Relaxed structures: CdHgZn2Te4

The Zn and Cd atoms of CdHgZn2Te4 were arranged in different patterns on the sites that they share. All patterns used one cell of 16 atoms with 6 of these sites, and the atoms and the lattice relaxed.

CdHgZn2Te4 (Pm), Pm order with 46% unlike pairs, relaxed in HSE06 (VASP):
{"group": "Pm", "cell": {"a": 6.353, "b": 4.481, "c": 8.992, "beta": 90.03}, "sites": [["Cd", "1a", 0.0023, 0, 0.8661], ["Hg", "1b", 0.5009, 0.5, 0.135], ["Te", "1a", 0.7364, 0, 0.6125], ["Te", "1a", 0.7714, 0, 0.1355], ["Te", "1b", 0.2357, 0.5, 0.3875], ["Te", "1b", 0.2715, 0.5, 0.8641], ["Zn", "1a", 0.0009, 0, 0.3824], ["Zn", "1b", 0.5021, 0.5, 0.6171]]}

CdHgZn2Te4 (Pm), Pm order with 46% unlike pairs, relaxed in PBEsol (VASP):
{"group": "Pm", "cell": {"a": 6.281, "b": 4.432, "c": 8.902, "beta": 90.03}, "sites": [["Cd", "1a", 0.002, 0, 0.8647], ["Hg", "1b", 0.5009, 0.5, 0.136], ["Te", "1a", 0.7349, 0, 0.6116], ["Te", "1a", 0.7739, 0, 0.1355], ["Te", "1b", 0.2341, 0.5, 0.3888], ["Te", "1b", 0.2722, 0.5, 0.8636], ["Zn", "1a", 0.0012, 0, 0.3827], ["Zn", "1b", 0.502, 0.5, 0.6171]]}

CdHgZn2Te4 (Pm), Pm order with 46% unlike pairs, relaxed in r2SCAN (VASP):
{"group": "Pm", "cell": {"a": 6.333, "b": 4.466, "c": 8.985, "beta": 90.05}, "sites": [["Cd", "1a", 0.0027, 0, 0.865], ["Hg", "1b", 0.5014, 0.5, 0.1361], ["Te", "1a", 0.7343, 0, 0.6118], ["Te", "1a", 0.7752, 0, 0.1362], ["Te", "1b", 0.2334, 0.5, 0.3885], ["Te", "1b", 0.2735, 0.5, 0.8628], ["Zn", "1a", 0.9999, 0, 0.3842], ["Zn", "1b", 0.5008, 0.5, 0.6156]]}

CdHgZn2Te4 (Aem2), Cm order with 62% unlike pairs, relaxed in PBEsol (VASP):
{"group": "Aem2", "cell": {"a": 8.903, "b": 8.892, "c": 12.521}, "sites": [["Cd", "4c", 0.258, 0.25, 0.2513], ["Hg", "4a", 0, 0, 0.0007], ["Te", "4c", 0.0124, 0.25, 0.6367], ["Te", "4c", 0.4886, 0.25, 0.6174], ["Te", "8d", 0.2627, 0.0119, 0.8761], ["Zn", "4b", 0.5, 0, 0.0012], ["Zn", "4c", 0.2597, 0.25, 0.7511]]}

CdHgZn2Te4 (Aem2), Cm order with 62% unlike pairs, relaxed in r2SCAN (VASP):
{"group": "Aem2", "cell": {"a": 8.986, "b": 8.962, "c": 12.619}, "sites": [["Cd", "4c", 0.2578, 0.25, 0.2515], ["Hg", "4a", 0, 0, 0.0007], ["Te", "4c", 0.013, 0.25, 0.6372], ["Te", "4c", 0.4888, 0.25, 0.6173], ["Te", "8d", 0.263, 0.0124, 0.8762], ["Zn", "4b", 0.5, 0, 0.0009], ["Zn", "4c", 0.2604, 0.25, 0.7507]]}

CdHgZn2Te4 (Pmm2), Pm order with 62% unlike pairs, relaxed in HSE06 (VASP):
{"group": "Pmm2", "cell": {"a": 4.479, "b": 8.958, "c": 6.39}, "sites": [["Cd", "1d", 0.5, 0.5, 0.497], ["Hg", "1c", 0.5, 0, 0.4976], ["Te", "1a", 0, 0, 0.2281], ["Te", "1b", 0, 0.5, 0.2278], ["Te", "2h", 0.5, 0.2502, 0.7668], ["Zn", "2g", 0, 0.2497, 0.9973]]}

CdHgZn2Te4 (Pmm2), Pm order with 62% unlike pairs, relaxed in PBEsol (VASP):
{"group": "Pmm2", "cell": {"a": 4.432, "b": 8.863, "c": 6.32}, "sites": [["Cd", "1d", 0.5, 0.5, 0.497], ["Hg", "1c", 0.5, 0, 0.4974], ["Te", "1a", 0, 0, 0.226], ["Te", "1b", 0, 0.5, 0.2274], ["Te", "2h", 0.5, 0.2506, 0.7682], ["Zn", "2g", 0, 0.25, 0.9973]]}

CdHgZn2Te4 (Pmm2), Pm order with 62% unlike pairs, relaxed in r2SCAN (VASP):
{"group": "Pmm2", "cell": {"a": 4.465, "b": 8.93, "c": 6.384}, "sites": [["Cd", "1d", 0.5, 0.5, 0.4969], ["Hg", "1c", 0.5, 0, 0.4976], ["Te", "1a", 0, 0, 0.2257], ["Te", "1b", 0, 0.5, 0.2269], ["Te", "2h", 0.5, 0.2506, 0.7686], ["Zn", "2g", 0, 0.2498, 0.9973]]}

CdHgZn2Te4 (Amm2), Cm order with 46% unlike pairs, relaxed in HSE06 (VASP):
{"group": "Amm2", "cell": {"a": 8.976, "b": 8.989, "c": 12.713}, "sites": [["Cd", "4c", 0.2585, 0, 0.0027], ["Hg", "4d", 0, 0.2473, 0.2508], ["Te", "2a", 0, 0, 0.3897], ["Te", "2a", 0, 0, 0.8806], ["Te", "2b", 0.5, 0, 0.3724], ["Te", "2b", 0.5, 0, 0.8632], ["Te", "8f", 0.2617, 0.2404, 0.6262], ["Zn", "4c", 0.2577, 0, 0.5007], ["Zn", "4e", 0.5, 0.2493, 0.2511]]}

CdHgZn2Te4 (Amm2), Cm order with 46% unlike pairs, relaxed in PBEsol (VASP):
{"group": "Amm2", "cell": {"a": 8.886, "b": 8.895, "c": 12.565}, "sites": [["Cd", "4c", 0.2596, 0, 0.0031], ["Hg", "4d", 0, 0.2469, 0.2509], ["Te", "2a", 0, 0, 0.3911], ["Te", "2a", 0, 0, 0.8817], ["Te", "2b", 0.5, 0, 0.3718], ["Te", "2b", 0.5, 0, 0.8622], ["Te", "8f", 0.2625, 0.2397, 0.6259], ["Zn", "4c", 0.2585, 0, 0.5003], ["Zn", "4e", 0.5, 0.2489, 0.2511]]}

CdHgZn2Te4 (Amm2), Cm order with 46% unlike pairs, relaxed in r2SCAN (VASP):
{"group": "Amm2", "cell": {"a": 8.965, "b": 8.966, "c": 12.67}, "sites": [["Cd", "4c", 0.2599, 0, 0.0029], ["Hg", "4d", 0, 0.2466, 0.2513], ["Te", "2a", 0, 0, 0.392], ["Te", "2a", 0, 0, 0.8819], ["Te", "2b", 0.5, 0, 0.3715], ["Te", "2b", 0.5, 0, 0.8619], ["Te", "8f", 0.2627, 0.2396, 0.626], ["Zn", "4c", 0.2595, 0, 0.5004], ["Zn", "4e", 0.5, 0.2489, 0.2505]]}
